Relaxed structures: GaAlBP3

In GaAlBP3, every B atom was replaced by As or In. Each began in the structure of GaAlBP3, and the atoms and the lattice relaxed within its symmetry.

GaAlAsP3 (P3m1), relaxed in PBEsol:
{"group": "P3m1", "cell": {"a": 4.105, "c": 8.499}, "sites": [["Al", "1b", "1/3", "2/3", 0.3164], ["As", "1a", 0, 0, 0.9731], ["Ga", "1c", "2/3", "1/3", 0.6705], ["P", "1a", 0, 0, 0.2462], ["P", "1b", "1/3", "2/3", 0.5943], ["P", "1c", "2/3", "1/3", 0.9495]]}
